Relaxed structures from a DFT study of Pb on In's site in In2O3 (Ia-3)

They can include metastable forms and reference structures, such as a clean host or a free molecule. Learned potentials proposed many of the starting structures, and made any amorphous part.

A periodic cell (In31O48Pb, charge +1), relaxed in r2SCAN:
80
Lattice="0 0 -10.1568 0 10.1568 0 10.1568 0 0" pbc="T T T"
In 2.563 7.937 -10.151
In 2.55 2.899 -10.147
O 3.652 1.343 -9.193
O 6.5 3.746 -9.186
O 1.416 6.428 -9.182
O 8.732 8.821 -9.193
O 9.188 1.425 -8.824
O 0.964 3.654 -8.816
O 6.041 6.508 -8.82
O 4.097 8.74 -8.81
O 6.427 0.976 -8.741
O 3.738 4.116 -8.73
O 8.806 6.058 -8.743
O 1.334 9.19 -8.735
In 5.077 2.546 -7.959
In 10.148 7.592 -7.94
In 2.898 0.012 -7.606
In 7.936 0.007 -7.596
In 2.199 5.079 -7.613
In 7.268 5.086 -7.615
In 0.012 2.55 -7.26
In 5.07 7.612 -7.272
O 1.342 0.965 -6.505
O 8.816 4.112 -6.513
O 3.734 6.048 -6.5
O 6.41 9.183 -6.504
O 4.115 1.43 -6.419
O 6.048 3.658 -6.424
O 0.973 6.501 -6.414
O 9.178 8.738 -6.432
O 8.739 1.348 -6.061
O 6.498 6.422 -6.05
O 1.428 3.739 -6.044
O 3.647 8.817 -6.045
In 5.078 0 -5.082
In 2.544 2.199 -5.08
In 7.612 2.886 -5.088
In 5.078 5.078 -5.08
In 10.155 5.079 -5.083
In 2.543 7.269 -5.073
In 7.61 7.958 -5.08
In 10.155 10.155 -5.082
O 6.508 1.339 -4.116
O 3.657 3.734 -4.111
O 8.726 6.417 -4.118
O 1.414 8.807 -4.102
O 3.745 0.972 -3.658
O 0.975 1.416 -3.731
O 9.183 3.656 -3.749
O 6.422 4.108 -3.66
O 1.337 6.043 -3.65
O 4.107 6.498 -3.736
O 6.04 8.727 -3.741
O 8.813 9.192 -3.655
In 5.084 2.543 -2.89
In 10.142 7.605 -2.902
In 2.218 10.147 -2.568
In 7.257 10.144 -2.553
In 2.885 5.07 -2.547
In 7.956 5.079 -2.548
In 0.007 2.565 -2.223
In 5.078 7.611 -2.201
O 8.82 0.968 -1.427
O 6.056 1.416 -1.351
O 1.348 4.099 -1.419
O 6.416 6.041 -1.432
O 3.727 9.179 -1.42
O 4.112 3.647 -1.342
O 9.19 6.504 -1.345
O 0.967 8.732 -1.339
O 1.424 1.336 -0.97
O 8.738 3.728 -0.98
O 3.654 6.41 -0.976
O 6.502 8.814 -0.966
Pb 0 0.001 -0.003
In 5.076 0 -0.003
In 7.59 2.22 -0.011
In 5.076 5.077 -0.004
In 10.155 5.078 -0.003
In 7.603 7.257 -0.014

A periodic cell (In31O48Pb, charge -1), relaxed in r2SCAN:
80
Lattice="0 0 -10.1568 0 10.1568 0 10.1568 0 0" pbc="T T T"
In 5.097 10.152 -10.151
In 7.593 7.237 -10.134
In 2.591 7.924 -10.126
O 3.632 1.321 -9.187
O 6.485 3.735 -9.195
O 1.433 6.388 -9.181
O 8.541 8.687 -8.962
O 9.077 1.498 -8.782
O 0.98 3.624 -8.838
O 6.027 6.463 -8.805
O 4.154 8.72 -8.812
O 6.396 0.977 -8.734
O 3.737 4.092 -8.742
O 8.825 5.984 -8.728
O 1.385 9.068 -8.659
In 5.066 2.526 -7.97
In 10.126 7.587 -7.922
In 7.933 0.033 -7.574
In 2.196 5.057 -7.633
In 7.27 5.056 -7.621
In 2.876 10.135 -7.619
In 10.144 2.54 -7.291
In 5.103 7.611 -7.268
O 1.329 0.972 -6.535
O 8.807 4.105 -6.498
O 3.746 6.03 -6.516
O 6.416 9.188 -6.478
O 4.1 1.417 -6.431
O 6.04 3.642 -6.421
O 0.973 6.477 -6.424
O 9.204 8.739 -6.36
O 1.425 3.728 -6.066
O 3.67 8.799 -6.053
O 8.73 1.347 -6.013
O 6.52 6.415 -6.041
In 0.005 0.008 -5.07
In 2.534 2.188 -5.101
In 7.62 2.89 -5.064
In 0.003 5.068 -5.098
In 5.086 5.076 -5.082
In 2.547 7.262 -5.102
In 7.632 7.969 -5.066
In 5.069 10.152 -5.091
O 1.438 8.816 -4.175
O 6.472 1.353 -4.14
O 3.651 3.737 -4.128
O 8.74 6.415 -4.118
O 0.986 1.424 -3.771
O 9.197 3.681 -3.751
O 3.742 0.964 -3.682
O 1.362 6.018 -3.696
O 4.127 6.511 -3.744
O 6.049 8.732 -3.744
O 6.425 4.118 -3.648
O 8.833 9.18 -3.611
In 5.065 2.538 -2.897
In 0.033 7.585 -2.921
In 7.246 0.024 -2.574
In 2.244 10.116 -2.571
In 2.899 5.094 -2.548
In 7.978 5.092 -2.534
In 0.041 2.584 -2.234
In 5.1 7.624 -2.19
O 8.696 1.195 -1.625
O 1.205 8.532 -1.472
O 4.114 3.661 -1.361
O 1.355 4.145 -1.438
O 6.423 6.041 -1.428
O 3.808 9.195 -1.42
O 5.992 1.43 -1.342
O 9.189 6.548 -1.334
O 1.507 1.377 -1.09
O 8.748 3.798 -0.963
O 3.689 6.408 -0.97
O 6.556 8.825 -0.978
Pb 10.049 10.039 -0.12
In 7.596 2.236 -0.041
In 2.549 2.868 -0.024
In 0.017 5.089 -0.006
In 5.077 5.061 -0.008

A periodic cell (In31O48Pb, atomic moments summing to 0.8 μB), relaxed in r2SCAN:
80
Lattice="0 0 -10.1568 0 10.1568 0 10.1568 0 0" pbc="T T T"
In 2.573 7.925 -10.142
O 3.638 1.33 -9.193
O 6.489 3.744 -9.194
O 1.424 6.399 -9.185
O 8.663 8.784 -9.121
O 9.113 1.489 -8.794
O 0.97 3.636 -8.831
O 6.04 6.493 -8.821
O 4.123 8.725 -8.817
O 6.402 0.976 -8.739
O 3.738 4.106 -8.737
O 8.81 6.029 -8.739
O 1.369 9.11 -8.672
In 5.068 2.536 -7.965
In 10.133 7.58 -7.937
In 7.927 0.02 -7.59
In 2.197 5.066 -7.625
In 7.27 5.07 -7.621
In 2.894 10.149 -7.608
In 10.153 2.553 -7.27
In 5.083 7.607 -7.278
O 1.333 0.967 -6.524
O 8.812 4.114 -6.505
O 3.739 6.039 -6.515
O 6.408 9.183 -6.498
O 4.108 1.423 -6.424
O 6.043 3.647 -6.425
O 0.969 6.487 -6.417
O 9.178 8.73 -6.411
O 1.427 3.736 -6.055
O 6.508 6.413 -6.051
O 8.729 1.343 -6.04
O 3.66 8.809 -6.047
In 2.538 2.194 -5.094
In 7.612 2.883 -5.082
In 0 5.074 -5.086
In 5.078 5.075 -5.087
In 2.544 7.267 -5.091
In 7.617 7.956 -5.079
In -0.001 10.153 -5.085
In 5.078 10.153 -5.085
O 6.497 1.341 -4.124
O 3.651 3.736 -4.123
O 8.73 6.414 -4.118
O 1.427 8.807 -4.132
O 0.978 1.421 -3.761
O 9.186 3.663 -3.756
O 3.748 0.967 -3.673
O 6.417 4.111 -3.658
O 1.344 6.037 -3.669
O 4.114 6.504 -3.748
O 6.047 8.725 -3.747
O 8.822 9.181 -3.647
In 5.074 2.542 -2.894
In 0.003 7.597 -2.902
In 2.887 5.079 -2.554
In 2.227 10.131 -2.58
In 7.261 10.155 -2.564
In 7.959 5.083 -2.548
In 0.022 2.571 -2.236
In 5.086 7.614 -2.205
O 8.786 1.04 -1.499
O 6.031 1.423 -1.354
O 4.117 3.657 -1.352
O 1.347 4.121 -1.435
O 6.417 6.043 -1.435
O 1.042 8.66 -1.378
O 3.753 9.175 -1.431
O 9.186 6.513 -1.342
O 1.49 1.367 -1.049
O 8.732 3.751 -0.986
O 3.665 6.404 -0.978
O 6.516 8.819 -0.978
In 7.581 2.225 -0.031
In 2.556 2.891 -0.011
In 0 5.075 -0.009
In 5.078 5.075 -0.007
In 7.6 7.258 -0.006
In 5.078 10.153 -0.006
Pb 10.155 10.153 -0.008

A periodic cell (In31O48Pb, charge +1), relaxed in r2SCAN:
80
Lattice="0 0 -10.1568 0 10.1568 0 10.1568 0 0" pbc="T T T"
O 3.651 1.334 -9.19
O 6.508 3.739 -9.191
O 1.417 6.431 -9.183
O 8.745 8.81 -9.187
O 9.186 1.418 -8.82
O 0.97 3.661 -8.819
O 6.04 6.506 -8.823
O 4.098 8.732 -8.811
O 6.41 0.965 -8.736
O 3.736 4.097 -8.738
O 8.807 6.038 -8.738
O 1.337 9.188 -8.736
In 5.097 2.556 -7.97
In 10.132 7.593 -7.951
Pb 2.878 0 -7.621
In 7.96 -0.001 -7.62
In 2.2 5.077 -7.62
In 7.269 5.079 -7.619
In 10.134 2.561 -7.29
In 5.097 7.6 -7.271
O 1.339 0.968 -6.504
O 8.807 4.116 -6.502
O 3.736 6.058 -6.501
O 6.409 9.189 -6.505
O 4.099 1.423 -6.429
O 6.04 3.65 -6.416
O 0.969 6.493 -6.421
O 9.185 8.736 -6.42
O 8.745 1.345 -6.053
O 1.416 3.725 -6.057
O 3.651 8.822 -6.05
O 6.507 6.417 -6.048
In 5.099 0.003 -5.061
In 2.528 2.219 -5.051
In 7.62 2.887 -5.078
In 5.084 5.085 -5.073
In 10.153 5.073 -5.076
In 2.526 7.258 -5.071
In 7.619 7.955 -5.076
In 10.136 10.152 -5.06
O 6.508 1.345 -4.111
O 3.661 3.744 -4.11
O 8.734 6.417 -4.112
O 1.426 8.816 -4.116
O 3.738 0.972 -3.666
O 0.966 1.418 -3.741
O 9.189 3.651 -3.739
O 6.422 4.111 -3.657
O 1.338 6.042 -3.652
O 4.106 6.509 -3.741
O 6.048 8.729 -3.738
O 8.81 9.18 -3.648
In 5.085 2.546 -2.885
In 10.154 7.613 -2.886
In 2.201 0 -2.542
In 7.275 -0.001 -2.541
In 2.884 5.078 -2.541
In 7.964 5.077 -2.54
In 10.155 2.544 -2.198
In 5.085 7.61 -2.199
O 8.81 0.977 -1.435
O 1.339 4.114 -1.431
O 6.422 6.044 -1.426
O 3.738 9.183 -1.417
O 6.047 1.425 -1.345
O 4.106 3.647 -1.342
O 9.19 6.504 -1.344
O 0.966 8.737 -1.344
O 1.427 1.339 -0.968
O 8.734 3.737 -0.97
O 3.661 6.412 -0.972
O 6.507 8.81 -0.971
In 10.136 0.004 -0.025
In 7.619 2.199 -0.006
In 2.527 2.897 -0.013
In 5.083 5.072 -0.008
In 10.153 5.081 -0.008
In 7.622 7.268 -0.006
In 2.526 7.938 -0.033
In 5.097 10.152 -0.022

A periodic cell (In31O48Pb, charge -1), relaxed in r2SCAN:
80
Lattice="0 0 -10.1568 0 10.1568 0 10.1568 0 0" pbc="T T T"
In 7.606 7.26 -10.153
In 7.61 2.189 -10.139
In 0.004 5.064 -10.149
In 5.075 5.08 -10.141
O 3.771 1.411 -9.296
O 6.514 3.739 -9.181
O 1.429 6.378 -9.187
O 8.663 8.81 -9.176
O 4.174 8.591 -8.911
O 9.184 1.421 -8.81
O 0.97 3.635 -8.807
O 6.07 6.477 -8.802
O 1.227 9.087 -8.83
O 6.42 0.962 -8.718
O 3.739 4.122 -8.719
O 8.82 6.028 -8.732
In 10.121 7.59 -7.954
In 5.095 2.553 -7.949
Pb 2.847 0.001 -7.61
In 7.95 0 -7.607
In 2.197 5.078 -7.607
In 7.281 5.079 -7.607
In 10.12 2.566 -7.262
In 5.094 7.604 -7.266
O 8.821 4.129 -6.485
O 3.739 6.034 -6.495
O 6.42 9.196 -6.496
O 1.228 1.065 -6.391
O 6.072 3.682 -6.414
O 0.97 6.52 -6.408
O 9.184 8.735 -6.407
O 4.175 1.572 -6.3
O 8.665 1.349 -6.038
O 1.428 3.778 -6.027
O 6.514 6.418 -6.033
O 3.771 8.743 -5.923
In 5.098 0.031 -5.055
In 7.605 2.897 -5.061
In 0.004 5.093 -5.065
In 5.075 5.076 -5.074
In 2.547 7.27 -5.053
In 7.61 7.969 -5.075
In 10.108 0.027 -5.036
In 2.521 2.234 -5.033
O 6.514 1.352 -4.076
O 3.651 3.755 -4.079
O 8.725 6.423 -4.101
O 1.413 8.829 -4.124
O 0.963 1.438 -3.689
O 9.188 3.661 -3.724
O 4.12 6.489 -3.725
O 6.06 8.734 -3.726
O 3.732 0.982 -3.621
O 6.414 4.114 -3.638
O 1.341 6.052 -3.635
O 8.808 9.189 -3.635
In 5.076 2.54 -2.86
In 10.153 7.617 -2.89
In 2.192 0 -2.529
In 7.269 0 -2.529
In 2.886 5.078 -2.529
In 7.96 5.078 -2.529
In 10.154 2.54 -2.17
In 5.077 7.615 -2.2
O 8.809 0.969 -1.423
O 1.341 4.105 -1.421
O 6.415 6.041 -1.42
O 0.964 8.72 -1.372
O 3.733 9.172 -1.441
O 6.061 1.421 -1.333
O 4.119 3.666 -1.333
O 9.189 6.499 -1.334
O 8.725 3.734 -0.957
O 3.653 6.401 -0.979
O 6.514 8.804 -0.983
O 1.414 1.327 -0.936
In 2.546 2.886 -0.005
In 2.522 7.923 -0.026
In 5.098 10.126 -0.005
In 10.109 10.129 -0.023

A periodic cell (In31O48Pb, atomic moments summing to 0.9 μB), relaxed in r2SCAN:
80
Lattice="0 0 -10.1568 0 10.1568 0 10.1568 0 0" pbc="T T T"
O 3.713 1.371 -9.253
O 6.512 3.742 -9.194
O 1.421 6.404 -9.194
O 8.703 8.812 -9.191
O 4.137 8.655 -8.867
O 9.182 1.426 -8.822
O 0.968 3.648 -8.819
O 6.059 6.493 -8.82
O 1.277 9.143 -8.792
O 6.416 0.965 -8.733
O 3.74 4.113 -8.734
O 8.815 6.037 -8.739
In 5.098 2.557 -7.967
In 10.129 7.597 -7.962
Pb 2.864 0 -7.621
In 7.955 0 -7.62
In 2.2 5.078 -7.62
In 7.279 5.077 -7.62
In 10.13 2.559 -7.278
In 5.099 7.597 -7.272
O 8.816 4.119 -6.502
O 3.74 6.043 -6.506
O 6.416 9.191 -6.505
O 1.279 1.01 -6.449
O 4.137 1.503 -6.37
O 6.059 3.662 -6.421
O 0.968 6.507 -6.421
O 9.182 8.73 -6.418
O 8.706 1.345 -6.048
O 1.422 3.752 -6.045
O 6.514 6.412 -6.046
O 3.712 8.785 -5.989
In 5.099 0.017 -5.062
In 10.122 0.008 -5.054
In 7.615 2.888 -5.074
In 0 5.083 -5.078
In 5.079 5.075 -5.082
In 2.538 7.265 -5.069
In 7.615 7.96 -5.081
In 2.52 2.225 -5.044
O 6.513 1.347 -4.097
O 3.653 3.749 -4.1
O 8.728 6.418 -4.112
O 1.419 8.82 -4.121
O 0.962 1.429 -3.721
O 9.189 3.656 -3.739
O 6.416 4.111 -3.651
O 1.34 6.046 -3.651
O 4.115 6.498 -3.743
O 6.054 8.731 -3.739
O 3.736 0.979 -3.646
O 8.811 9.182 -3.645
In 5.08 2.544 -2.875
In 10.155 7.611 -2.891
In 2.197 -0.001 -2.54
In 2.885 5.078 -2.542
In 7.96 5.078 -2.542
In 7.274 10.155 -2.541
In 10.155 2.544 -2.191
In 5.081 7.611 -2.209
O 8.811 0.973 -1.437
O 1.341 4.11 -1.431
O 6.417 6.043 -1.433
O 0.96 8.726 -1.361
O 3.737 9.175 -1.438
O 6.055 1.423 -1.345
O 4.114 3.657 -1.341
O 9.19 6.5 -1.344
O 1.42 1.335 -0.96
O 8.728 3.738 -0.972
O 3.654 6.407 -0.984
O 6.513 8.808 -0.984
In 7.615 2.196 -0.002
In 2.538 2.891 -0.014
In 0 5.072 -0.005
In 5.079 5.079 -0.002
In 7.615 7.266 -0.01
In 2.52 7.931 -0.039
In 5.099 10.138 -0.021
In 10.122 10.147 -0.028

A periodic cell (In63O96Pb, charge +1), relaxed in r2SCAN:
160
Lattice="-10.1568 -10.1568 0 -10.1568 0 -10.1568 0 -10.1568 -10.1568" pbc="T T T"
O -11.566 -11.503 -19.344
O -14.268 -13.813 -18.974
O -16.58 -16.22 -18.894
In -13.043 -15.234 -17.771
In -12.355 -10.157 -17.774
In -15.24 -12.696 -17.435
In -10.185 -7.591 -17.445
O -16.578 -14.272 -16.661
O -13.892 -11.128 -16.662
O -8.819 -9.189 -16.661
O -16.21 -18.884 -16.583
O -14.274 -16.667 -16.573
O -11.123 -11.579 -16.574
O -18.899 -16.591 -16.21
O -13.814 -13.896 -16.207
O -11.566 -8.811 -16.206
In -12.694 -17.431 -15.235
In -15.234 -15.229 -15.233
In -17.777 -13.038 -15.236
In -12.703 -12.358 -15.234
In -10.182 -10.163 -15.214
In -5.058 -10.153 -15.209
In -7.633 -7.936 -15.201
O -13.81 -18.97 -14.262
O -16.656 -16.573 -14.265
O -11.583 -13.895 -14.268
O -8.731 -11.497 -14.279
O -13.809 -8.816 -14.27
O -11.13 -16.661 -13.896
O -16.208 -13.812 -13.894
O -14.269 -11.58 -13.895
O -9.195 -8.737 -13.902
O -11.124 -6.506 -13.896
O -13.895 -16.203 -13.813
O -18.974 -14.266 -13.81
O -8.822 -14.27 -13.806
O -11.504 -11.134 -13.805
O -6.423 -9.183 -13.823
In -15.23 -17.768 -13.033
In -10.16 -12.7 -13.036
In -17.435 -15.237 -12.697
In -12.354 -15.236 -12.696
In -13.041 -10.155 -12.701
In -7.961 -10.162 -12.696
In -2.883 -10.16 -12.691
In -12.354 -5.079 -12.696
In -10.159 -17.769 -12.357
In -15.231 -12.703 -12.36
In -10.16 -7.616 -12.351
In -5.081 -12.698 -12.349
O -11.504 -19.336 -11.588
O -8.822 -16.199 -11.588
O -13.895 -14.268 -11.58
O -16.58 -11.131 -11.569
O -6.419 -11.126 -11.586
O -11.501 -9.189 -11.585
O -8.818 -6.047 -11.582
O -11.13 -13.811 -11.498
O -19.352 -11.575 -11.491
O -9.188 -11.582 -11.503
O -14.269 -8.728 -11.498
O -4.112 -8.734 -11.497
O -6.051 -6.505 -11.499
O -11.124 -3.653 -11.496
O -11.583 -16.576 -11.125
O -16.658 -13.9 -11.128
O -6.507 -13.898 -11.128
O -13.811 -11.501 -11.13
O -3.653 -11.498 -11.123
O -8.735 -8.817 -11.133
O -11.584 -6.419 -11.128
In -10.182 -20.306 -10.179
In -7.634 -17.411 -10.171
In -10.162 -15.229 -10.159
In -12.694 -13.041 -10.159
In -17.79 -12.379 -10.193
In -7.62 -12.353 -10.158
In -15.216 -10.161 -10.182
In -10.16 -10.159 -10.159
In -5.081 -10.157 -10.154
In -12.692 -7.96 -10.161
In -2.546 -7.956 -10.159
In -7.621 -7.277 -10.156
In -10.16 -5.082 -10.16
In -5.078 -5.086 -10.16
In -12.698 -2.886 -10.161
O -8.733 -13.897 -9.187
O -11.588 -11.497 -9.187
O -16.665 -8.823 -9.193
O -6.505 -8.815 -9.187
O -13.806 -6.417 -9.193
O -3.657 -6.418 -9.186
O -8.742 -3.723 -9.183
O -9.19 -16.658 -8.818
O -14.274 -13.804 -8.82
O -16.21 -11.589 -8.809
O -6.051 -11.582 -8.819
O -11.135 -8.734 -8.817
O -0.967 -8.735 -8.818
O -9.19 -6.499 -8.816
O -11.502 -14.267 -8.731
O -8.821 -11.127 -8.735
O -13.913 -9.192 -8.732
O -3.735 -9.186 -8.732
O -6.421 -6.043 -8.732
O -11.504 -4.116 -8.735
O -8.818 -0.968 -8.733
In -10.16 -12.696 -7.96
In -15.213 -7.596 -7.973
In -5.083 -7.619 -7.958
In -10.185 -2.565 -7.949
In -7.961 -15.233 -7.618
Pb -17.43 -10.157 -7.618
In -12.356 -10.157 -7.618
In -7.28 -10.157 -7.619
In -7.961 -5.081 -7.618
In -2.886 -5.079 -7.62
In -10.16 -7.62 -7.277
In -5.057 -2.562 -7.262
O -13.913 -11.123 -6.503
O -8.821 -9.188 -6.502
O -11.503 -6.049 -6.506
O -1.348 -6.041 -6.5
O -6.423 -4.094 -6.499
O -9.19 -13.815 -6.419
O -11.134 -11.582 -6.419
O -6.052 -8.733 -6.418
O -4.112 -6.5 -6.419
O -9.191 -3.655 -6.419
O -6.506 -11.5 -6.05
O -11.589 -8.819 -6.049
O -8.734 -6.418 -6.049
O -3.649 -3.74 -6.043
O -6.508 -1.335 -6.043
In -12.691 -12.355 -5.075
In -10.159 -10.156 -5.077
In -5.081 -10.158 -5.082
In -7.621 -7.961 -5.079
In -2.542 -7.272 -5.076
In -10.163 -5.085 -5.077
In -5.079 -5.081 -5.075
In -0.003 -5.076 -5.076
In -7.634 -2.902 -5.066
O -8.734 -11.498 -4.103
O -6.506 -6.417 -4.11
O -1.426 -3.739 -4.107
O -11.5 -11.125 -3.651
O -6.419 -9.189 -3.651
O -9.189 -8.731 -3.734
O -3.74 -6.048 -3.652
O -6.051 -3.648 -3.742
O -4.11 -1.429 -3.737
In -10.16 -12.698 -2.884
In -5.08 -7.616 -2.888
In -7.961 -10.152 -2.541
In -7.274 -5.079 -2.541
O -3.74 -4.11 -1.427
O -6.051 -6.51 -1.338
O -8.732 -8.816 -0.959
In -5.079 -5.076 -0.004

A periodic cell (In31O48Pb, charge +1), relaxed in HSE06:
80
Lattice="0 0 -10.1568 0 10.1568 0 10.1568 0 0" pbc="T T T"
O 3.647 1.331 -9.182
O 6.505 3.739 -9.191
O 1.415 6.435 -9.183
O 8.75 8.81 -9.186
O 9.184 1.418 -8.819
O 0.97 3.663 -8.817
O 6.043 6.504 -8.82
O 4.096 8.74 -8.804
O 6.41 0.97 -8.738
O 3.734 4.095 -8.739
O 8.805 6.043 -8.74
O 1.349 9.194 -8.731
In 5.101 2.561 -7.973
In 10.131 7.592 -7.952
In 7.962 -0.001 -7.62
In 2.197 5.078 -7.62
In 7.272 5.077 -7.62
Pb 2.888 10.156 -7.619
In 10.13 2.563 -7.288
In 5.1 7.595 -7.267
O 1.349 0.962 -6.509
O 8.806 4.112 -6.5
O 3.734 6.061 -6.501
O 6.41 9.186 -6.502
O 4.097 1.417 -6.437
O 6.043 3.651 -6.419
O 0.97 6.492 -6.423
O 9.184 8.737 -6.421
O 8.751 1.345 -6.054
O 1.415 3.72 -6.057
O 3.646 8.825 -6.057
O 6.506 6.416 -6.049
In 5.1 0 -5.058
In 7.622 2.886 -5.076
In 5.082 5.082 -5.074
In 10.152 5.074 -5.076
In 2.525 7.253 -5.069
In 7.62 7.954 -5.075
In 10.134 10.15 -5.057
In 2.527 2.219 -5.046
O 6.504 1.344 -4.111
O 3.66 3.741 -4.108
O 8.736 6.419 -4.109
O 1.424 8.813 -4.114
O 3.737 0.972 -3.671
O 0.969 1.417 -3.742
O 9.187 3.655 -3.739
O 6.422 4.108 -3.659
O 1.339 6.043 -3.655
O 4.104 6.506 -3.741
O 6.049 8.732 -3.736
O 8.81 9.177 -3.65
In 5.085 2.546 -2.884
In 10.154 7.61 -2.883
In 2.198 -0.001 -2.542
In 7.276 0 -2.542
In 2.882 5.078 -2.541
In 7.962 5.078 -2.542
In 10.154 2.545 -2.2
In 5.085 7.609 -2.199
O 8.81 0.978 -1.433
O 1.339 4.112 -1.428
O 6.422 6.047 -1.424
O 3.737 9.183 -1.413
O 6.05 1.423 -1.347
O 4.104 3.65 -1.342
O 9.188 6.501 -1.344
O 0.968 8.739 -1.341
O 1.425 1.342 -0.969
O 8.736 3.737 -0.974
O 3.661 6.414 -0.976
O 6.505 8.811 -0.972
In 10.134 0.005 -0.026
In 7.62 2.202 -0.009
In 2.525 2.902 -0.015
In 5.082 5.074 -0.009
In 10.152 5.081 -0.006
In 7.622 7.269 -0.007
In 2.527 7.936 -0.037
In 5.101 10.155 -0.026

A periodic cell (In31O48Pb, net moment 1 μB), relaxed in HSE06:
80
Lattice="0 0 -10.1568 0 10.1568 0 10.1568 0 0" pbc="T T T"
O 3.72 1.377 -9.252
O 6.509 3.739 -9.192
O 1.419 6.406 -9.191
O 8.709 8.808 -9.188
O 4.137 8.659 -8.871
O 9.184 1.418 -8.821
O 0.972 3.649 -8.818
O 6.059 6.489 -8.818
O 1.278 9.133 -8.799
O 6.42 0.966 -8.737
O 3.737 4.109 -8.738
O 8.812 6.037 -8.744
In 5.098 2.556 -7.966
In 10.129 7.593 -7.959
Pb 2.857 -0.001 -7.621
In 7.957 -0.001 -7.62
In 2.199 5.078 -7.621
In 7.278 5.078 -7.621
In 10.13 2.561 -7.28
In 5.097 7.601 -7.276
O 8.812 4.119 -6.498
O 3.737 6.047 -6.503
O 6.419 9.189 -6.503
O 1.28 1.02 -6.446
O 4.138 1.5 -6.37
O 6.059 3.668 -6.423
O 0.972 6.504 -6.423
O 9.184 8.736 -6.42
O 8.712 1.347 -6.052
O 1.419 3.749 -6.05
O 6.509 6.417 -6.049
O 3.719 8.78 -5.992
In 5.099 0.017 -5.064
In 10.124 0.008 -5.055
In 7.615 2.89 -5.077
In -0.001 5.083 -5.079
In 5.08 5.078 -5.081
In 2.538 7.266 -5.07
In 7.615 7.96 -5.082
In 2.523 2.223 -5.048
O 6.51 1.349 -4.098
O 3.658 3.746 -4.101
O 8.732 6.421 -4.112
O 1.417 8.819 -4.122
O 3.735 0.979 -3.651
O 0.963 1.423 -3.72
O 9.186 3.658 -3.739
O 6.42 4.111 -3.657
O 1.342 6.048 -3.656
O 4.111 6.497 -3.739
O 6.056 8.735 -3.737
O 8.808 9.18 -3.649
In 5.081 2.543 -2.878
In 10.155 7.611 -2.892
In 7.273 -0.001 -2.542
In 2.883 5.078 -2.543
In 7.961 5.078 -2.542
In 2.198 10.156 -2.543
In 10.155 2.543 -2.194
In 5.08 7.612 -2.206
O 8.809 0.976 -1.435
O 1.341 4.107 -1.429
O 6.42 6.045 -1.429
O 0.964 8.731 -1.365
O 3.735 9.176 -1.434
O 6.057 1.42 -1.348
O 4.11 3.659 -1.347
O 9.187 6.498 -1.347
O 1.417 1.336 -0.963
O 8.733 3.735 -0.974
O 3.658 6.408 -0.986
O 6.51 8.805 -0.986
In 7.616 2.197 -0.003
In 2.538 2.891 -0.015
In 0 5.072 -0.007
In 5.08 5.077 -0.004
In 7.614 7.265 -0.008
In 2.524 7.93 -0.037
In 5.1 10.139 -0.021
In 10.123 10.145 -0.03

A periodic cell (In31O48Pb, charge -1), relaxed in HSE06:
80
Lattice="0 0 -10.1568 0 10.1568 0 10.1568 0 0" pbc="T T T"
In 7.603 7.259 -10.153
In 7.609 2.182 -10.138
In 0.005 5.063 -10.148
In 5.077 5.079 -10.141
O 3.794 1.435 -9.315
O 6.511 3.732 -9.18
O 1.428 6.368 -9.189
O 8.655 8.806 -9.177
O 4.187 8.571 -8.929
O 1.206 9.06 -8.856
O 9.184 1.415 -8.804
O 0.971 3.635 -8.803
O 6.077 6.465 -8.797
O 6.426 0.962 -8.723
O 3.736 4.127 -8.725
O 8.819 6.029 -8.735
In 10.12 7.59 -7.961
In 5.09 2.549 -7.95
Pb 2.829 0.001 -7.609
In 7.95 0 -7.607
In 2.195 5.078 -7.608
In 7.279 5.079 -7.608
In 10.12 2.566 -7.254
In 5.09 7.609 -7.265
O 8.82 4.128 -6.482
O 3.737 6.029 -6.49
O 6.426 9.195 -6.491
O 1.207 1.094 -6.361
O 6.078 3.693 -6.419
O 0.971 6.521 -6.413
O 9.184 8.741 -6.411
O 4.188 1.589 -6.283
O 8.657 1.351 -6.038
O 1.428 3.788 -6.026
O 6.511 6.425 -6.035
O 3.791 8.722 -5.903
In 5.091 0.031 -5.058
In 7.602 2.898 -5.062
In 0.005 5.094 -5.068
In 5.076 5.077 -5.074
In 2.551 7.268 -5.054
In 7.609 7.975 -5.077
In 10.108 0.032 -5.036
In 2.525 2.234 -5.035
O 6.507 1.355 -4.072
O 3.657 3.754 -4.075
O 8.732 6.429 -4.101
O 1.407 8.826 -4.126
O 0.963 1.435 -3.675
O 9.186 3.666 -3.721
O 4.121 6.482 -3.718
O 6.066 8.74 -3.72
O 3.728 0.985 -3.618
O 6.42 4.113 -3.643
O 1.346 6.054 -3.642
O 8.805 9.19 -3.642
In 5.075 2.538 -2.862
In 10.154 7.617 -2.895
In 2.187 0 -2.529
In 7.264 0 -2.529
In 2.891 5.078 -2.529
In 7.965 5.078 -2.529
In 10.154 2.539 -2.164
In 5.075 7.618 -2.196
O 8.806 0.967 -1.416
O 1.346 4.102 -1.417
O 6.42 6.043 -1.415
O 0.964 8.723 -1.384
O 3.728 9.171 -1.441
O 6.066 1.417 -1.338
O 4.121 3.674 -1.341
O 9.187 6.491 -1.339
O 8.732 3.728 -0.957
O 3.657 6.403 -0.983
O 6.506 8.801 -0.986
O 1.408 1.33 -0.933
In 2.551 2.889 -0.005
In 2.524 7.922 -0.023
In 5.092 10.126 -0.001
In 10.108 10.124 -0.022
